Relaxed structures: MnFeGaBi

Films of MnFeGaBi with (100) faces were cut to different thicknesses. Each has the bulk's composition, and bare surfaces. Indices refer to the conventional cell of the ordered crystal (Pmn21). The in-plane lattice was held at the bulk's, and all atoms relaxed.

The (100) surface of MnFeGaBi (Pmn21), 4.1 Å film, spin-polarized, relaxed in PBEsol (VASP):
8
Lattice="5.2979 0 0 0 6.0271 0 0 0 15.0511" pbc="T T F"
Bi 0.992 4.622 5.794
Ga 3.639 1.356 6.265
Fe 2.318 3.015 7.527
Fe 4.966 3.012 7.524
Mn 3.647 5.103 7.45
Mn 0.998 0.924 7.601
Ga 0.99 4.671 8.787
Bi 3.641 1.405 9.257

The (100) surface of MnFeGaBi (Pmn21), 6.2 Å film, spin-polarized, relaxed in PBEsol (VASP):
12
Lattice="5.2979 0 0 0 6.0271 0 0 0 17.1022" pbc="T T F"
Bi 0.631 5.467 6.175
Fe 1.919 2.064 6.573
Mn 3.225 4.443 6.648
Ga 4.684 2.479 6.78
Bi 3.335 0.53 8.551
Mn 0.739 1.223 8.551
Ga 1.947 3.492 8.551
Fe 4.848 4.38 8.551
Ga 4.684 2.479 10.322
Fe 1.919 2.064 10.529
Mn 3.225 4.443 10.454
Bi 0.631 5.467 10.927

The (100) surface of MnFeGaBi (Pmn21), 8.2 Å film, spin-polarized, relaxed in PBEsol (VASP):
16
Lattice="5.2979 0 0 0 6.0271 0 0 0 19.1533" pbc="T T F"
Bi 0.641 5.732 6.12
Ga 4.162 2.448 6.615
Fe 1.297 3.061 6.703
Mn 3.24 4.717 6.669
Fe 5.108 4.166 8.306
Mn 0.831 1.457 8.388
Bi 3.497 0.504 8.659
Ga 2.416 3.414 8.82
Ga 5.065 2.613 10.333
Bi 0.848 5.523 10.494
Fe 2.459 1.861 10.847
Mn 3.48 4.57 10.765
Mn 0.591 1.31 12.484
Fe 3.946 2.966 12.45
Ga 1.513 3.579 12.538
Bi 3.29 0.296 13.033
